Relaxed structures from a DFT study of Si on Ga's site in GaAs (F-43m)

They can include metastable forms and reference structures, such as a clean host or a free molecule. Learned potentials proposed many of the starting structures, and made any amorphous part.

A periodic cell (As27Ga26Si, charge +1), relaxed in r2SCAN:
54
Lattice="-8.502 0 8.502 0 8.502 8.502 -8.502 8.502 0" pbc="T T T"
Ga -2.838 2.843 0.027
Ga -5.663 5.664 0.029
Ga -2.834 0.038 2.836
Ga -5.664 2.834 2.838
Ga -0.026 2.841 2.84
Ga -8.471 5.659 2.842
Ga -2.836 5.659 2.838
Ga -5.661 8.474 2.84
As -4.248 4.246 4.252
As -7.081 7.084 4.263
As -9.91 9.919 4.266
Ga -5.667 0.038 5.667
Ga -8.479 2.844 5.662
Ga -2.837 2.833 5.666
Ga -11.338 5.681 5.669
Ga -5.664 5.658 5.664
Ga -0.032 5.664 5.663
Ga -8.498 8.499 5.678
Ga -2.84 8.475 5.661
Ga -5.673 11.335 5.674
As -7.089 4.262 7.089
As -9.917 7.087 7.086
As -4.263 7.086 7.081
As -12.739 9.918 7.094
As -7.082 9.918 7.085
As -9.914 12.737 7.087
Ga -5.665 2.841 8.474
Ga -8.501 5.682 8.504
Ga -2.839 5.662 8.467
Ga -11.325 8.499 8.504
Ga -5.676 8.501 8.5
Si -0.004 8.499 8.502
Ga -8.5 11.322 8.502
As -9.913 4.262 9.917
As -12.74 7.084 9.922
As -7.081 7.088 9.921
As -15.617 9.888 9.889
As -9.919 9.919 9.92
As -4.261 9.921 9.914
As -7.085 12.739 9.918
As -12.75 12.76 9.924
As -9.893 15.609 9.897
Ga -5.665 5.679 11.338
Ga -8.503 8.501 11.326
Ga -11.333 11.335 11.328
As -9.921 7.087 12.741
As -7.092 9.921 12.743
As -12.753 9.93 12.753
As -15.578 12.76 12.757
As -9.93 12.76 12.75
As -12.751 15.599 12.754
As -9.888 9.891 15.617
As -12.754 12.759 15.582
As -15.614 15.616 15.615

A periodic cell (As27Ga26Si, charge -1), relaxed in r2SCAN with forces of up to 0.15 eV/Å left:
54
Lattice="-8.502 0 8.502 0 8.502 8.502 -8.502 8.502 0" pbc="T T T"
Si -7.766 7.699 0.732
As -4.277 4.29 4.224
As -7.105 7.123 4.245
As -9.959 9.942 4.231
Ga -2.86 2.876 5.642
Ga -5.688 5.707 5.655
Ga -8.531 8.53 5.652
As -12.773 9.942 7.045
As -7.112 4.272 7.05
As -9.945 7.103 7.059
As -4.261 7.125 7.067
As -7.107 9.949 7.06
As -9.937 12.782 7.066
Ga -5.696 2.856 8.458
Ga -8.527 5.678 8.478
Ga -2.869 5.69 8.487
Ga -11.352 8.529 8.474
Ga -5.689 8.527 8.483
Ga -8.521 11.359 8.485
As -9.952 4.269 9.893
As -12.76 7.123 9.9
As -7.114 7.105 9.89
As -15.609 9.932 9.892
As -9.945 9.948 9.9
As -4.279 9.962 9.886
As -12.781 12.754 9.902
As -7.11 12.784 9.894
As -9.981 15.577 9.966
Ga -8.544 2.852 11.306
Ga -11.347 5.707 11.315
Ga -5.706 5.677 11.301
Ga -8.521 8.526 11.316
Ga -2.904 8.537 11.318
Ga -14.158 8.554 11.35
Ga -11.357 11.361 11.344
Ga -5.699 11.371 11.305
Ga -8.527 14.167 11.359
As -9.938 7.125 12.744
As -7.119 9.964 12.726
As -15.604 12.75 12.728
As -12.786 15.594 12.719
As -12.724 9.93 12.78
As -9.93 12.737 12.781
Ga -8.516 5.69 14.134
Ga -5.685 8.538 14.099
Ga -11.362 14.168 14.145
Ga -8.58 11.278 14.233
Ga -14.162 11.357 14.15
Ga -11.255 8.597 14.253
As -15.534 15.574 15.524
As -12.723 12.732 15.577
As -9.729 9.773 15.776
Ga -11.271 11.274 16.927
Ga -14.143 14.163 16.979

A periodic cell (As27Ga26Si, net moment 1 μB), relaxed in r2SCAN with forces of up to 0.14 eV/Å left:
54
Lattice="-8.502 0 8.502 0 8.502 8.502 -8.502 8.502 0" pbc="T T T"
Ga -2.813 2.817 0.039
Si -8.453 8.428 0.048
Ga -0.015 2.841 2.839
Ga -5.67 2.857 2.832
Ga -8.507 5.678 2.838
Ga -5.665 8.5 2.836
Ga -2.857 0.008 2.864
As -4.247 4.266 4.254
As -7.088 7.096 4.254
As -9.923 9.932 4.257
Ga -5.638 0.008 5.643
Ga -8.466 2.816 5.691
Ga -2.824 2.855 5.673
Ga -5.665 5.679 5.666
Ga -8.504 8.515 5.67
Ga -2.811 8.485 5.694
As -7.081 4.272 7.09
As -9.923 7.092 7.079
As -4.256 7.091 7.096
As -12.743 9.933 7.075
As -7.084 9.93 7.088
As -9.912 12.772 7.093
Ga -5.66 2.84 8.482
Ga -14.164 5.678 8.497
Ga -8.502 5.688 8.502
Ga -2.838 5.673 8.509
Ga -11.332 8.517 8.496
Ga -5.671 8.514 8.509
Ga -8.5 11.345 8.505
As -9.913 4.273 9.924
As -12.748 7.099 9.913
As -7.083 7.093 9.924
As -15.616 9.913 9.885
As -9.918 9.931 9.919
As -4.26 9.93 9.933
As -12.756 12.752 9.924
As -7.088 12.776 9.915
As -9.946 15.636 9.929
Ga -11.338 5.681 11.338
Ga -5.668 5.67 11.337
Ga -8.499 8.515 11.334
Ga -11.332 11.341 11.342
As -7.072 9.931 12.744
As -9.91 7.092 12.75
As -12.737 9.92 12.77
As -9.909 12.74 12.772
As -15.582 12.754 12.753
As -12.754 15.579 12.752
Ga -8.497 5.676 14.168
Ga -14.164 11.342 14.176
Ga -11.337 14.165 14.168
As -12.733 12.742 15.598
As -15.574 15.637 15.564
As -9.844 9.862 15.665

A periodic cell (As64Ga63Si, net moment 1 μB), relaxed in r2SCAN:
128
Lattice="-11.336 0 11.336 0 11.336 11.336 -11.336 11.336 0" pbc="T T T"
Ga -2.818 2.81 0.039
Ga -5.664 5.662 0.006
Si -11.3 11.284 0.035
Ga -5.673 2.836 2.845
Ga -0.018 2.832 2.844
Ga -8.505 5.673 2.831
Ga -2.833 5.672 2.841
Ga -11.336 8.51 2.831
Ga -5.668 8.502 2.833
Ga -8.507 11.321 2.829
Ga -14.197 11.336 2.864
As -7.086 7.088 4.25
As -4.25 4.254 4.253
As -9.926 9.922 4.254
As -12.763 12.753 4.258
Ga -8.491 2.836 5.663
Ga -2.838 2.838 5.677
Ga -11.33 5.661 5.672
Ga -5.668 5.671 5.668
Ga -8.503 8.502 5.668
Ga -2.832 8.494 5.665
Ga -16.994 11.319 5.677
Ga -11.342 11.34 5.674
Ga -5.663 11.325 5.673
Ga -8.503 14.168 5.668
Ga -11.33 16.994 5.676
As -7.083 4.254 7.085
As -9.918 7.087 7.089
As -4.25 7.087 7.086
As -12.756 9.919 7.087
As -7.089 9.917 7.091
As -15.589 12.756 7.083
As -9.921 12.756 7.086
As -12.755 15.589 7.087
Ga -8.472 0.001 8.474
Ga -11.298 2.81 8.519
Ga -5.659 2.839 8.497
Ga -8.494 5.672 8.503
Ga -11.337 8.503 8.504
Ga -5.671 8.494 8.504
Ga -0.003 8.497 8.496
Ga -14.172 11.341 8.499
Ga -8.506 11.337 8.505
Ga -2.814 11.302 8.523
Ga -11.34 14.171 8.503
Ga -5.661 14.165 8.507
Ga -14.169 17.002 8.502
Ga -8.502 17.002 8.502
As -9.913 4.257 9.923
As -12.754 7.082 9.917
As -7.081 7.081 9.928
As -15.585 9.919 9.915
As -9.919 9.918 9.922
As -4.259 9.913 9.927
As -18.413 12.753 9.908
As -12.752 12.753 9.919
As -7.085 12.753 9.921
As -15.584 15.589 9.916
As -9.92 15.587 9.919
As -12.753 18.424 9.919
Ga -8.491 2.833 11.317
Ga -11.332 5.676 11.339
Ga -19.84 8.51 11.337
Ga -14.168 8.503 11.335
Ga -8.501 8.499 11.339
Ga -2.841 8.496 11.334
Ga -16.997 11.34 11.329
Ga -11.335 11.336 11.337
Ga -5.675 11.334 11.344
Ga -14.169 14.171 11.332
Ga -8.505 14.169 11.338
Ga -16.995 16.993 11.342
Ga -11.338 17.003 11.334
As -18.417 9.923 12.746
As -21.284 12.742 12.722
As -9.924 18.429 12.748
As -12.748 4.257 12.759
As -15.583 7.087 12.754
As -9.912 7.082 12.76
As -12.751 9.918 12.754
As -7.086 9.915 12.759
As -4.262 12.749 12.767
As -15.585 12.756 12.751
As -9.917 12.751 12.755
As -18.426 15.579 12.753
As -12.753 15.587 12.752
As -7.088 15.586 12.757
As -15.587 18.423 12.757
As -12.773 21.29 12.752
Ga -11.333 8.5 14.172
Ga -14.167 11.337 14.166
Ga -8.497 11.337 14.175
Ga -17.004 14.168 14.169
Ga -11.334 14.169 14.168
Ga -19.834 16.992 14.173
Ga -14.171 17.002 14.17
Ga -17.003 19.833 14.176
As -12.745 7.082 15.59
As -15.581 9.917 15.583
As -9.913 9.915 15.587
As -7.077 12.747 15.595
As -18.425 12.75 15.583
As -12.751 12.753 15.588
As -21.255 15.579 15.582
As -15.584 15.582 15.591
As -9.915 15.586 15.584
As -18.422 18.414 15.587
As -12.755 18.425 15.585
As -15.597 21.247 15.594
Ga -11.329 11.334 16.997
Ga -14.165 14.165 17.011
Ga -17.003 17 17.005
Ga -19.832 19.834 17.005
Ga -14.175 19.837 17.006
As -12.746 9.914 18.413
As -15.567 12.742 18.441
As -9.906 12.749 18.411
As -18.418 15.582 18.424
As -12.742 15.565 18.44
As -21.251 18.423 18.422
As -15.583 18.413 18.425
As -18.414 21.247 18.411
Ga -14.167 16.99 19.841
Ga -17.002 19.837 19.833
As -21.255 21.291 21.236
As -12.691 12.695 21.318
As -15.568 15.565 21.266
As -18.423 18.425 21.253

A periodic cell (As64Ga63Si, charge +1), relaxed in r2SCAN:
128
Lattice="-11.336 0 11.336 0 11.336 11.336 -11.336 11.336 0" pbc="T T T"
Ga -2.838 2.839 0.028
Ga -5.67 5.67 0.007
Ga -8.5 8.499 0.031
Ga -2.836 0.032 2.835
Ga -5.674 2.84 2.84
Ga -0.029 2.838 2.837
Ga -8.496 5.661 2.841
Ga -2.84 5.673 2.84
Ga -11.306 8.498 2.838
Ga -5.663 8.494 2.84
Ga -8.498 11.307 2.838
As -4.252 4.252 4.251
As -7.084 7.083 4.253
As -9.917 9.918 4.264
As -12.751 12.754 4.264
Ga -5.669 0.006 5.668
Ga -8.497 2.84 5.663
Ga -2.84 2.839 5.673
Ga -11.329 5.67 5.666
Ga -5.668 5.665 5.668
Ga -0.008 5.669 5.669
Ga -14.17 8.507 5.669
Ga -8.496 8.493 5.674
Ga -2.841 8.494 5.661
Ga -11.335 11.336 5.682
Ga -5.669 11.327 5.667
Ga -8.504 14.17 5.67
As -7.085 4.251 7.085
As -9.92 7.087 7.088
As -4.253 7.083 7.083
As -12.755 9.919 7.088
As -7.088 9.919 7.087
As -15.585 12.753 7.087
As -9.916 12.756 7.088
As -12.752 15.584 7.087
Ga -8.502 0.032 8.5
Ga -11.309 2.84 8.497
Ga -5.663 2.839 8.496
Ga -14.171 5.673 8.503
Ga -8.497 5.673 8.496
Ga -2.841 5.661 8.495
Ga -17.004 8.507 8.503
Ga -11.335 8.505 8.504
Ga -5.675 8.494 8.495
Ga -0.033 8.5 8.498
Ga -14.168 11.338 8.504
Ga -8.505 11.335 8.504
Ga -2.84 11.307 8.497
Ga -11.338 14.167 8.505
Ga -5.672 14.171 8.503
Ga -8.505 17.003 8.503
As -9.921 4.264 9.919
As -12.756 7.09 9.917
As -7.088 7.087 9.919
As -15.585 9.919 9.918
As -9.92 9.921 9.919
As -4.265 9.919 9.916
As -18.41 12.754 9.921
As -12.753 12.753 9.92
As -7.088 12.757 9.916
As -15.585 15.584 9.92
As -9.917 15.585 9.917
As -12.754 18.407 9.918
Ga -8.501 2.838 11.307
Ga -11.337 5.684 11.336
Ga -5.668 5.669 11.329
Ga -14.169 8.505 11.338
Ga -8.505 8.505 11.334
Ga -2.838 8.499 11.303
Ga -16.991 11.336 11.337
Ga -11.336 11.337 11.336
Ga -5.683 11.337 11.334
Si -0.002 11.335 11.336
Ga -14.168 14.167 11.334
Ga -8.505 14.168 11.337
Ga -11.336 16.99 11.336
As -21.288 12.72 12.72
As -12.722 21.285 12.721
As -12.753 4.264 12.752
As -15.585 7.087 12.753
As -9.918 7.09 12.755
As -18.409 9.919 12.755
As -12.753 9.921 12.752
As -7.088 9.919 12.754
As -15.585 12.756 12.755
As -9.92 12.753 12.752
As -4.264 12.755 12.751
As -18.429 15.582 12.754
As -12.756 15.585 12.755
As -7.088 15.585 12.752
As -15.578 18.432 12.754
As -9.918 18.407 12.754
Ga -8.504 5.672 14.169
Ga -11.338 8.505 14.167
Ga -5.67 8.506 14.168
Ga -14.169 11.335 14.167
Ga -8.505 11.338 14.168
Ga -17.003 14.17 14.168
Ga -11.335 14.168 14.167
Ga -14.169 17.003 14.167
As -12.753 7.087 15.584
As -15.585 9.919 15.584
As -9.919 9.919 15.584
As -18.429 12.757 15.579
As -12.757 12.756 15.583
As -7.088 12.753 15.585
As -21.254 15.582 15.58
As -15.589 15.591 15.587
As -9.92 15.584 15.585
As -18.421 18.424 15.587
As -12.756 18.432 15.578
As -15.578 21.257 15.577
Ga -8.505 8.507 17.003
Ga -11.338 11.336 16.989
Ga -14.17 14.17 17
Ga -17.005 17.008 17.003
As -12.756 9.92 18.407
As -15.581 12.756 18.427
As -9.922 12.755 18.408
As -18.421 15.591 18.42
As -12.757 15.583 18.426
As -21.255 18.432 18.43
As -15.589 18.424 18.42
As -18.431 21.257 18.43
As -12.721 12.721 21.286
As -15.582 15.582 21.253
As -18.431 18.432 21.253
As -21.288 21.287 21.287

A periodic cell (As27Ga26Si, charge +1), relaxed in HSE06:
54
Lattice="-8.502 0 8.502 0 8.502 8.502 -8.502 8.502 0" pbc="T T T"
Ga -2.838 2.843 0.027
Ga -5.663 5.664 0.029
Ga -2.834 0.038 2.836
Ga -5.664 2.834 2.838
Ga -0.026 2.841 2.84
Ga -8.471 5.659 2.842
Ga -2.836 5.659 2.838
Ga -5.661 8.474 2.84
As -4.248 4.246 4.252
As -7.081 7.084 4.263
As -9.91 9.919 4.266
Ga -5.667 0.038 5.667
Ga -8.479 2.844 5.662
Ga -2.837 2.833 5.666
Ga -11.338 5.681 5.669
Ga -5.664 5.658 5.664
Ga -0.032 5.664 5.663
Ga -8.498 8.499 5.678
Ga -2.84 8.475 5.661
Ga -5.673 11.335 5.674
As -7.089 4.262 7.089
As -9.917 7.087 7.086
As -4.263 7.086 7.081
As -12.739 9.918 7.094
As -7.082 9.918 7.085
As -9.914 12.737 7.087
Ga -5.665 2.841 8.474
Ga -8.501 5.682 8.504
Ga -2.839 5.662 8.467
Ga -11.325 8.499 8.504
Ga -5.676 8.501 8.5
Si -0.004 8.499 8.502
Ga -8.5 11.322 8.502
As -9.913 4.262 9.917
As -12.74 7.084 9.922
As -7.081 7.088 9.921
As -15.617 9.888 9.889
As -9.919 9.919 9.92
As -4.261 9.921 9.914
As -7.085 12.739 9.918
As -12.75 12.76 9.924
As -9.893 15.609 9.897
Ga -5.665 5.679 11.338
Ga -8.503 8.501 11.326
Ga -11.333 11.335 11.328
As -9.921 7.087 12.741
As -7.092 9.921 12.743
As -12.753 9.93 12.753
As -15.578 12.76 12.757
As -9.93 12.76 12.75
As -12.751 15.599 12.754
As -9.888 9.891 15.617
As -12.754 12.759 15.582
As -15.614 15.616 15.615

A periodic cell (As27Ga26Si, net moment 1 μB), relaxed in HSE06:
54
Lattice="-8.502 0 8.502 0 8.502 8.502 -8.502 8.502 0" pbc="T T T"
Ga -2.813 2.814 0.033
Si -8.45 8.4 0.051
Ga -0.017 2.836 2.836
Ga -5.674 2.859 2.83
Ga -8.515 5.686 2.833
Ga -5.668 8.498 2.833
Ga -2.872 0.001 2.872
As -4.249 4.264 4.252
As -7.091 7.096 4.253
As -9.931 9.93 4.255
Ga -5.628 0.002 5.629
Ga -8.471 2.815 5.689
Ga -2.825 2.857 5.674
Ga -11.335 5.667 5.668
Ga -5.665 5.681 5.665
Ga -8.507 8.517 5.668
Ga -2.811 8.489 5.694
Ga -5.663 11.341 5.678
As -7.081 4.268 7.088
As -9.92 7.094 7.082
As -4.253 7.09 7.096
As -12.746 9.931 7.071
As -7.086 9.927 7.09
As -9.913 12.781 7.093
Ga -5.663 2.837 8.482
Ga -14.169 5.686 8.489
Ga -8.502 5.686 8.502
Ga -2.838 5.68 8.52
Ga -11.334 8.518 8.495
Ga -5.667 8.516 8.511
Ga -8.5 11.351 8.504
As -9.915 4.268 9.923
As -12.749 7.096 9.912
As -7.082 7.094 9.923
As -15.62 9.904 9.881
As -9.914 9.928 9.918
As -4.257 9.931 9.937
As -12.757 12.749 9.927
As -7.088 12.783 9.915
As -9.964 15.648 9.95
Ga -11.338 5.682 11.339
Ga -5.665 5.675 11.339
Ga -8.494 8.517 11.338
Ga -11.328 11.342 11.341
As -7.069 9.931 12.749
As -9.908 7.092 12.753
As -12.74 9.921 12.766
As -15.58 12.749 12.751
As -9.908 12.745 12.771
As -12.75 15.576 12.755
Ga -8.485 5.682 14.169
As -15.553 15.651 15.545
As -12.733 12.745 15.598
As -9.833 9.85 15.674

A periodic cell (As27Ga26Si, charge -1), relaxed in HSE06:
54
Lattice="-8.502 0 8.502 0 8.502 8.502 -8.502 8.502 0" pbc="T T T"
Si -7.76 7.706 0.739
As -4.275 4.287 4.227
As -7.108 7.121 4.235
As -9.953 9.936 4.232
Ga -2.855 2.871 5.646
Ga -5.69 5.707 5.654
Ga -8.525 8.524 5.655
As -7.121 4.266 7.04
As -9.944 7.098 7.062
As -4.253 7.13 7.055
As -12.77 9.937 7.051
As -7.099 9.945 7.064
As -9.934 12.782 7.071
Ga -5.701 2.856 8.454
Ga -8.523 5.673 8.481
Ga -2.869 5.695 8.485
Ga -11.35 8.523 8.481
Ga -5.68 8.522 8.486
Ga -8.516 11.356 8.49
As -9.962 4.264 9.884
As -12.77 7.119 9.898
As -7.111 7.106 9.894
As -15.61 9.936 9.892
As -9.941 9.945 9.906
As -4.273 9.973 9.879
As -12.781 12.754 9.896
As -7.109 12.791 9.894
As -9.979 15.595 9.953
Ga -8.549 2.853 11.301
Ga -11.347 5.707 11.314
Ga -5.702 5.675 11.303
Ga -8.519 8.523 11.325
Ga -2.904 8.542 11.314
Ga -14.163 8.556 11.344
Ga -11.357 11.361 11.343
Ga -5.7 11.37 11.304
Ga -8.538 14.171 11.35
As -7.126 9.974 12.732
As -15.609 12.752 12.727
As -12.786 15.599 12.719
As -9.949 7.13 12.753
As -12.725 9.928 12.78
As -9.927 12.734 12.783
Ga -8.519 5.694 14.137
Ga -5.688 8.544 14.1
Ga -14.163 11.359 14.15
Ga -11.363 14.168 14.143
Ga -8.605 11.263 14.247
Ga -11.246 8.617 14.261
As -15.548 15.593 15.527
As -12.72 12.73 15.58
As -9.707 9.738 15.799
Ga -11.258 11.259 16.902
Ga -14.153 14.168 16.967

A periodic cell (As27Ga26Si, charge +1), relaxed in DD-RSH-CAM:
54
Lattice="-8.502 0 8.502 0 8.502 8.502 -8.502 8.502 0" pbc="T T T"
Ga -2.836 2.841 0.027
Ga -5.666 5.665 0.029
Ga -2.832 0.028 2.834
Ga -5.663 2.833 2.836
Ga -0.025 2.839 2.837
Ga -8.476 5.667 2.836
Ga -2.838 5.661 2.839
Ga -5.662 8.473 2.84
As -4.249 4.246 4.253
As -7.084 7.084 4.262
As -9.912 9.918 4.26
Ga -5.671 0.031 5.67
Ga -8.478 2.838 5.667
Ga -2.834 2.832 5.667
Ga -11.335 5.679 5.668
Ga -5.662 5.662 5.665
Ga -0.026 5.665 5.664
Ga -8.499 8.5 5.677
Ga -2.841 8.475 5.66
Ga -5.673 11.337 5.673
As -7.086 4.261 7.086
As -9.917 7.086 7.086
As -4.258 7.086 7.086
As -12.744 9.918 7.09
As -7.083 9.92 7.086
As -9.917 12.745 7.087
Si -8.498 0.003 8.502
Ga -5.668 2.837 8.476
Ga -8.5 5.678 8.503
Ga -2.837 5.665 8.476
Ga -11.327 8.501 8.504
Ga -5.675 8.501 8.501
Ga -8.502 11.328 8.502
As -9.916 4.262 9.919
As -12.742 7.085 9.92
As -7.084 7.088 9.92
As -15.62 9.882 9.887
As -9.918 9.92 9.92
As -4.256 9.917 9.915
As -7.086 12.743 9.92
As -12.754 12.756 9.923
As -9.88 15.627 9.878
Ga -5.667 5.678 11.335
Ga -8.503 8.502 11.328
Ga -11.332 11.337 11.329
As -9.919 7.086 12.744
As -7.089 9.92 12.745
As -12.754 9.931 12.751
As -15.581 12.758 12.753
As -9.923 12.758 12.752
As -12.754 15.596 12.755
As -9.886 9.88 15.624
As -12.754 12.759 15.583
As -15.624 15.622 15.626

A periodic cell (As27Ga26Si, net moment 1 μB), relaxed in DD-RSH-CAM:
54
Lattice="-8.502 0 8.502 0 8.502 8.502 -8.502 8.502 0" pbc="T T T"
Ga -2.809 2.81 0.032
Si -8.449 8.399 0.052
Ga -0.016 2.835 2.833
Ga -5.675 2.859 2.829
Ga -8.517 5.687 2.832
Ga -5.67 8.5 2.831
Ga -2.872 0.002 2.869
As -4.249 4.264 4.252
As -7.091 7.096 4.252
As -9.93 9.929 4.254
Ga -5.631 0.003 5.629
Ga -8.472 2.811 5.693
Ga -2.824 2.857 5.674
Ga -11.334 5.665 5.668
Ga -5.666 5.681 5.665
Ga -8.507 8.517 5.668
Ga -2.808 8.491 5.697
Ga -5.662 11.341 5.678
As -7.082 4.269 7.087
As -9.921 7.094 7.081
As -4.253 7.091 7.095
As -12.747 9.93 7.071
As -7.086 9.927 7.09
As -9.912 12.783 7.093
Ga -5.667 2.836 8.482
Ga -14.17 5.688 8.487
Ga -8.502 5.687 8.502
Ga -2.838 5.683 8.521
Ga -11.334 8.517 8.495
Ga -5.667 8.516 8.511
Ga -8.499 11.351 8.505
As -9.915 4.269 9.922
As -12.75 7.096 9.912
As -7.082 7.094 9.923
As -15.624 9.902 9.877
As -9.915 9.928 9.918
As -4.258 9.932 9.935
As -12.757 12.748 9.926
As -7.088 12.785 9.914
As -9.96 15.653 9.947
Ga -11.338 5.682 11.338
Ga -5.666 5.673 11.339
Ga -8.495 8.516 11.338
Ga -11.328 11.341 11.342
As -7.071 9.932 12.748
As -9.909 7.092 12.753
As -12.74 9.919 12.767
As -15.581 12.748 12.751
As -9.906 12.743 12.773
As -12.749 15.575 12.756
Ga -8.484 5.685 14.169
As -15.556 15.657 15.549
As -12.732 12.743 15.6
As -9.827 9.844 15.68

A periodic cell (As27Ga26Si, charge -1), relaxed in DD-RSH-CAM:
54
Lattice="-8.502 0 8.502 0 8.502 8.502 -8.502 8.502 0" pbc="T T T"
Si -7.754 7.698 0.744
As -4.275 4.288 4.226
As -7.11 7.124 4.232
As -9.954 9.936 4.233
Ga -2.855 2.872 5.646
Ga -5.691 5.71 5.651
Ga -8.526 8.524 5.656
As -7.121 4.267 7.036
As -12.77 9.937 7.05
As -9.944 7.098 7.062
As -4.253 7.132 7.052
As -7.099 9.946 7.063
As -9.933 12.783 7.072
Ga -5.704 2.855 8.451
Ga -8.523 5.672 8.481
Ga -2.869 5.697 8.484
Ga -11.349 8.524 8.48
Ga -5.681 8.522 8.485
Ga -8.516 11.355 8.489
As -9.965 4.266 9.883
As -12.773 7.122 9.895
As -7.112 7.106 9.893
As -15.62 9.932 9.882
As -9.942 9.946 9.906
As -4.275 9.976 9.877
As -12.782 12.753 9.895
As -7.112 12.794 9.891
As -9.975 15.601 9.948
Ga -8.551 2.852 11.299
Ga -11.351 5.709 11.313
Ga -5.703 5.675 11.302
Ga -8.52 8.523 11.325
Ga -2.905 8.545 11.312
Ga -14.164 8.56 11.343
Ga -11.358 11.362 11.344
Ga -5.702 11.374 11.303
Ga -8.541 14.171 11.351
As -7.129 9.978 12.73
As -15.611 12.751 12.726
As -12.788 15.599 12.718
As -9.951 7.131 12.753
As -12.721 9.926 12.784
As -9.926 12.73 12.788
Ga -8.52 5.696 14.137
Ga -5.69 8.547 14.098
Ga -14.162 11.359 14.149
Ga -11.364 14.169 14.142
Ga -11.236 8.621 14.271
Ga -8.607 11.254 14.256
As -15.552 15.599 15.53
As -12.715 12.726 15.581
As -9.684 9.718 15.822
Ga -11.249 11.25 16.901
Ga -14.152 14.167 16.964
